Relaxed structures: Ag2ZnIn2S5

Biaxial strain was applied to Ag2ZnIn2S5 in the (0001) plane. Positive strain is tensile. Indices refer to the conventional cell of the ordered crystal (P3m1). The atoms and the rest of the lattice relaxed, so that the only stress is the imposed one.

Ag2ZnIn2S5 (P3m1), +1.5% biaxial strain in the (0001) plane, relaxed in PBE+D3(BJ) (VASP):
{"group": "P3m1", "cell": {"a": 4.021, "c": 35.276}, "sites": [["Ag", "1a", 0, 0, 0.3234], ["Ag", "1a", 0, 0, 0.5021], ["Ag", "1a", 0, 0, 0.7028], ["Ag", "1b", "1/3", "2/3", 0.411], ["In", "1a", 0, 0, 0.101], ["In", "1a", 0, 0, 0.879], ["In", "1b", "1/3", "2/3", 0.2135], ["In", "1b", "1/3", "2/3", 0.5966], ["S", "1a", 0, 0, 0.244], ["S", "1a", 0, 0, 0.4339], ["S", "1a", 0, 0, 0.6281], ["S", "1a", 0, 0, 0.8091], ["S", "1a", 0, 0, 0.9909], ["S", "1b", "1/3", "2/3", 0.145], ["S", "1b", "1/3", "2/3", 0.3386], ["S", "1b", "1/3", "2/3", 0.5288], ["S", "1b", "1/3", "2/3", 0.7223], ["S", "1b", "1/3", "2/3", 0.9069], ["Zn", "1b", "1/3", "2/3", 0.7853], ["Zn", "1b", "1/3", "2/3", 0.9877]]}

Ag2ZnIn2S5 (P3m1), +3% biaxial strain in the (0001) plane, relaxed in PBE+D3(BJ) (VASP):
{"group": "P3m1", "cell": {"a": 4.08, "c": 34.697}, "sites": [["Ag", "1a", 0, 0, 0.3252], ["Ag", "1a", 0, 0, 0.5025], ["Ag", "1a", 0, 0, 0.7043], ["Ag", "1b", "1/3", "2/3", 0.4116], ["In", "1a", 0, 0, 0.101], ["In", "1a", 0, 0, 0.8802], ["In", "1b", "1/3", "2/3", 0.2146], ["In", "1b", "1/3", "2/3", 0.5966], ["S", "1a", 0, 0, 0.2444], ["S", "1a", 0, 0, 0.4328], ["S", "1a", 0, 0, 0.6273], ["S", "1a", 0, 0, 0.8089], ["S", "1a", 0, 0, 0.99], ["S", "1b", "1/3", "2/3", 0.1449], ["S", "1b", "1/3", "2/3", 0.3382], ["S", "1b", "1/3", "2/3", 0.5274], ["S", "1b", "1/3", "2/3", 0.7212], ["S", "1b", "1/3", "2/3", 0.9067], ["Zn", "1b", "1/3", "2/3", 0.7854], ["Zn", "1b", "1/3", "2/3", 0.9867]]}

Ag2ZnIn2S5 (P3m1), +4.5% biaxial strain in the (0001) plane, relaxed in PBE+D3(BJ) (VASP):
{"group": "P3m1", "cell": {"a": 4.14, "c": 33.612}, "sites": [["Ag", "1a", 0, 0, 0.3444], ["Ag", "1a", 0, 0, 0.5009], ["Ag", "1a", 0, 0, 0.7046], ["Ag", "1b", "1/3", "2/3", 0.4085], ["In", "1a", 0, 0, 0.1024], ["In", "1a", 0, 0, 0.8829], ["In", "1b", "1/3", "2/3", 0.2183], ["In", "1b", "1/3", "2/3", 0.5937], ["S", "1a", 0, 0, 0.2461], ["S", "1a", 0, 0, 0.4273], ["S", "1a", 0, 0, 0.6241], ["S", "1a", 0, 0, 0.8091], ["S", "1a", 0, 0, 0.9903], ["S", "1b", "1/3", "2/3", 0.1455], ["S", "1b", "1/3", "2/3", 0.3305], ["S", "1b", "1/3", "2/3", 0.522], ["S", "1b", "1/3", "2/3", 0.7192], ["S", "1b", "1/3", "2/3", 0.9076], ["Zn", "1b", "1/3", "2/3", 0.7857], ["Zn", "1b", "1/3", "2/3", 0.9867]]}

Ag2ZnIn2S5 (P3m1), +4.5% biaxial strain in the (0001) plane, other dimensions held, relaxed in PBE+D3(BJ) (VASP):
{"group": "P3m1", "cell": {"a": 4.14, "c": 35.795}, "sites": [["Ag", "1a", 0, 0, 0.3361], ["Ag", "1a", 0, 0, 0.5048], ["Ag", "1a", 0, 0, 0.7002], ["Ag", "1b", "1/3", "2/3", 0.4177], ["In", "1a", 0, 0, 0.1175], ["In", "1a", 0, 0, 0.8693], ["In", "1b", "1/3", "2/3", 0.2277], ["In", "1b", "1/3", "2/3", 0.595], ["S", "1a", 0, 0, 0.2558], ["S", "1a", 0, 0, 0.4367], ["S", "1a", 0, 0, 0.624], ["S", "1a", 0, 0, 0.7998], ["S", "1a", 0, 0, 0.9746], ["S", "1b", "1/3", "2/3", 0.16], ["S", "1b", "1/3", "2/3", 0.3462], ["S", "1b", "1/3", "2/3", 0.5277], ["S", "1b", "1/3", "2/3", 0.7148], ["S", "1b", "1/3", "2/3", 0.8937], ["Zn", "1b", "1/3", "2/3", 0.7773], ["Zn", "1b", "1/3", "2/3", 0.9712]]}
